Relaxed structures: BaCu2S2

Films of BaCu2S2 with (100) faces were cut to different thicknesses. Each has the bulk's composition, and bare surfaces. Indices refer to the conventional cell of the ordered crystal (I4/mmm). The in-plane lattice was held at the bulk's, and all atoms relaxed.

BaCu2S2 (I4/mmm), relaxed in PBEsol (GPAW):
{"group": "I4/mmm", "cell": {"a": 3.858, "c": 12.444}, "sites": [["Ba", "2a", 0, 0, 0], ["Cu", "4d", 0, 0.5, 0.25], ["S", "4e", 0, 0, 0.3611]]}

The (100) surface of BaCu2S2 (I4/mmm), 3.9 Å film, relaxed in PBEsol (GPAW):
10
Lattice="3.8582 0 0 0 12.4435 0 0 0 14.9288" pbc="T T F"
Ba 0 0 5.323
S 1.929 2.155 6.026
S 1.929 10.289 6.026
Cu 0 2.865 6.794
Cu 0 9.578 6.794
Cu 1.929 3.356 8.135
Cu 1.929 9.087 8.135
S 0 4.067 8.903
S 0 8.376 8.903
Ba 1.929 6.222 9.606

The (100) surface of BaCu2S2 (I4/mmm), 5.8 Å film, relaxed in PBEsol (GPAW):
15
Lattice="3.8582 0 0 0 12.4435 0 0 0 16.8577" pbc="T T F"
S 1.929 2.101 6.278
S 1.929 10.343 6.278
Ba 1.929 6.222 6.585
Cu 0 3.027 6.852
Cu 0 9.417 6.852
Ba 0 0 8.429
Cu 1.929 2.688 8.429
S 0 4.705 8.429
S 0 7.738 8.429
Cu 1.929 9.755 8.429
Cu 0 3.027 10.006
Cu 0 9.417 10.006
Ba 1.929 6.222 10.273
S 1.929 2.101 10.579
S 1.929 10.343 10.579

The (100) surface of BaCu2S2 (I4/mmm), 7.7 Å film, relaxed in PBEsol (GPAW):
20
Lattice="3.8582 0 0 0 12.4435 0 0 0 18.7865" pbc="T T F"
S 1.929 2.213 6.315
S 1.929 10.231 6.315
Cu 0 3.138 6.913
Ba 1.929 6.222 6.919
Cu 0 9.305 6.913
Ba 0 0 7.677
Cu 1.929 3.121 8.521
Cu 1.929 9.323 8.521
S 0 4.67 8.637
S 0 7.773 8.637
S 1.929 1.551 10.15
S 1.929 10.892 10.15
Cu 0 3.101 10.265
Cu 0 9.342 10.265
Ba 1.929 6.222 11.109
Ba 0 0 11.868
Cu 1.929 3.084 11.873
Cu 1.929 9.36 11.873
S 0 4.009 12.472
S 0 8.434 12.472
